Relaxed structures: MgSc5Zn4

In MgSc5Zn4, one Sc atom in 20 (site 3 of 3) was replaced by Ti, Zr or Ta. All runs used one cell of 40 atoms, in which the atoms and the lattice relaxed.

MgSc5Zn4 (P4/mmm), relaxed in PBEsol:
{"group": "P4/mmm", "cell": {"a": 3.298, "c": 17.438}, "sites": [["Mg", "1d", 0.5, 0.5, 0.5], ["Sc", "1a", 0, 0, 0], ["Sc", "2g", 0, 0, 0.1894], ["Sc", "2g", 0, 0, 0.3768], ["Zn", "2h", 0.5, 0.5, 0.0954], ["Zn", "2h", 0.5, 0.5, 0.2846]]}

Ti substituting for Sc (site 3 of 3) in MgSc5Zn4 (P4/mmm), 1 in 20, spin-polarized, relaxed in r2SCAN:
{"group": "I4mm", "cell": {"a": 6.668, "c": 34.706}, "sites": [["Mg", "8c", 0.244, 0.244, 0.2488], ["Sc", "2a", 0, 0, 0.0005], ["Sc", "2a", 0, 0, 0.0973], ["Sc", "2a", 0, 0, 0.3108], ["Sc", "2a", 0, 0, 0.4042], ["Sc", "2a", 0, 0, 0.5005], ["Sc", "2a", 0, 0, 0.5962], ["Sc", "2a", 0, 0, 0.6908], ["Sc", "2a", 0, 0, 0.8078], ["Sc", "2a", 0, 0, 0.9046], ["Sc", "4b", 0, 0.5, 0.0002], ["Sc", "4b", 0, 0.5, 0.0955], ["Sc", "4b", 0, 0.5, 0.1901], ["Sc", "4b", 0, 0.5, 0.3098], ["Sc", "4b", 0, 0.5, 0.4044], ["Ti", "2a", 0, 0, 0.1883], ["Zn", "8c", 0.247, 0.247, 0.8561], ["Zn", "8c", 0.2491, 0.2491, 0.6443], ["Zn", "8c", 0.2491, 0.2491, 0.0485], ["Zn", "8c", 0.2496, 0.2496, 0.4521]]}

Ti substituting for Sc (site 3 of 3) in MgSc5Zn4 (P4/mmm), 1 in 20, spin-polarized, relaxed in PBEsol:
{"group": "I4mm", "cell": {"a": 6.589, "c": 34.579}, "sites": [["Mg", "8c", 0.2442, 0.2442, 0.2486], ["Sc", "2a", 0, 0, 0.0005], ["Sc", "2a", 0, 0, 0.0957], ["Sc", "2a", 0, 0, 0.311], ["Sc", "2a", 0, 0, 0.4044], ["Sc", "2a", 0, 0, 0.5002], ["Sc", "2a", 0, 0, 0.5969], ["Sc", "2a", 0, 0, 0.6895], ["Sc", "2a", 0, 0, 0.8085], ["Sc", "2a", 0, 0, 0.9047], ["Sc", "4b", 0, 0.5, 0.0002], ["Sc", "4b", 0, 0.5, 0.0955], ["Sc", "4b", 0, 0.5, 0.1897], ["Sc", "4b", 0, 0.5, 0.3102], ["Sc", "4b", 0, 0.5, 0.4046], ["Ti", "2a", 0, 0, 0.1882], ["Zn", "8c", 0.2461, 0.2461, 0.1443], ["Zn", "8c", 0.2477, 0.2477, 0.8564], ["Zn", "8c", 0.249, 0.249, 0.5484], ["Zn", "8c", 0.25, 0.25, 0.4522]]}

Zr substituting for Sc (site 3 of 3) in MgSc5Zn4 (P4/mmm), 1 in 20, relaxed in r2SCAN:
{"group": "I4mm", "cell": {"a": 6.667, "c": 34.96}, "sites": [["Mg", "8c", 0.2486, 0.2486, 0.2498], ["Sc", "2a", 0, 0, 0.0953], ["Sc", "2a", 0, 0, 0.3104], ["Sc", "2a", 0, 0, 0.4047], ["Sc", "2a", 0, 0, 0.4999], ["Sc", "2a", 0, 0, 0.5951], ["Sc", "2a", 0, 0, 0.6893], ["Sc", "2a", 0, 0, 0.8101], ["Sc", "2a", 0, 0, 0.9044], ["Sc", "2a", 0, 0, 0.9999], ["Sc", "4b", 0, 0.5, 0.0001], ["Sc", "4b", 0, 0.5, 0.0954], ["Sc", "4b", 0, 0.5, 0.1897], ["Sc", "4b", 0, 0.5, 0.3108], ["Sc", "4b", 0, 0.5, 0.4048], ["Zn", "8c", 0.247, 0.247, 0.6431], ["Zn", "8c", 0.2487, 0.2487, 0.0481], ["Zn", "8c", 0.2493, 0.2493, 0.3568], ["Zn", "8c", 0.2496, 0.2496, 0.952], ["Zr", "2a", 0, 0, 0.1897]]}

Zr substituting for Sc (site 3 of 3) in MgSc5Zn4 (P4/mmm), 1 in 20, relaxed in PBEsol:
{"group": "I4mm", "cell": {"a": 6.587, "c": 34.887}, "sites": [["Mg", "8c", 0.2485, 0.2485, 0.2498], ["Sc", "2a", 0, 0, 0.0951], ["Sc", "2a", 0, 0, 0.3112], ["Sc", "2a", 0, 0, 0.4051], ["Sc", "2a", 0, 0, 0.4999], ["Sc", "2a", 0, 0, 0.5947], ["Sc", "2a", 0, 0, 0.6886], ["Sc", "2a", 0, 0, 0.8109], ["Sc", "2a", 0, 0, 0.9049], ["Sc", "2a", 0, 0, 0.9999], ["Sc", "4b", 0, 0.5, 0.0002], ["Sc", "4b", 0, 0.5, 0.095], ["Sc", "4b", 0, 0.5, 0.1889], ["Sc", "4b", 0, 0.5, 0.3115], ["Sc", "4b", 0, 0.5, 0.4052], ["Zn", "8c", 0.2469, 0.2469, 0.6424], ["Zn", "8c", 0.2484, 0.2484, 0.048], ["Zn", "8c", 0.2495, 0.2495, 0.3574], ["Zn", "8c", 0.2497, 0.2497, 0.9522], ["Zr", "2a", 0, 0, 0.1888]]}

Ta substituting for Sc (site 3 of 3) in MgSc5Zn4 (P4/mmm), 1 in 20, relaxed in r2SCAN:
{"group": "I4mm", "cell": {"a": 6.662, "c": 34.574}, "sites": [["Mg", "8c", 0.2412, 0.2412, 0.2482], ["Sc", "2a", 0, 0, 0.0005], ["Sc", "2a", 0, 0, 0.0968], ["Sc", "2a", 0, 0, 0.3099], ["Sc", "2a", 0, 0, 0.4036], ["Sc", "2a", 0, 0, 0.5003], ["Sc", "2a", 0, 0, 0.598], ["Sc", "2a", 0, 0, 0.6912], ["Sc", "2a", 0, 0, 0.8058], ["Sc", "2a", 0, 0, 0.9037], ["Sc", "4b", 0, 0.5, 0.0003], ["Sc", "4b", 0, 0.5, 0.0962], ["Sc", "4b", 0, 0.5, 0.1913], ["Sc", "4b", 0, 0.5, 0.309], ["Sc", "4b", 0, 0.5, 0.404], ["Ta", "2a", 0, 0, 0.1894], ["Zn", "8c", 0.2473, 0.2473, 0.8552], ["Zn", "8c", 0.2483, 0.2483, 0.1456], ["Zn", "8c", 0.2499, 0.2499, 0.549], ["Zn", "8c", 0.2499, 0.2499, 0.9519]]}

Ta substituting for Sc (site 3 of 3) in MgSc5Zn4 (P4/mmm), 1 in 20, relaxed in PBEsol:
{"group": "I4mm", "cell": {"a": 6.587, "c": 34.475}, "sites": [["Mg", "8c", 0.2417, 0.2417, 0.2483], ["Sc", "2a", 0, 0, 0.0005], ["Sc", "2a", 0, 0, 0.0965], ["Sc", "2a", 0, 0, 0.3105], ["Sc", "2a", 0, 0, 0.4039], ["Sc", "2a", 0, 0, 0.5003], ["Sc", "2a", 0, 0, 0.5974], ["Sc", "2a", 0, 0, 0.6905], ["Sc", "2a", 0, 0, 0.8069], ["Sc", "2a", 0, 0, 0.9043], ["Sc", "4b", 0, 0.5, 0.0003], ["Sc", "4b", 0, 0.5, 0.0958], ["Sc", "4b", 0, 0.5, 0.1906], ["Sc", "4b", 0, 0.5, 0.3097], ["Sc", "4b", 0, 0.5, 0.4044], ["Ta", "2a", 0, 0, 0.1886], ["Zn", "8c", 0.2473, 0.2473, 0.8558], ["Zn", "8c", 0.2489, 0.2489, 0.1448], ["Zn", "8c", 0.2497, 0.2497, 0.0488], ["Zn", "8c", 0.2499, 0.2499, 0.4521]]}
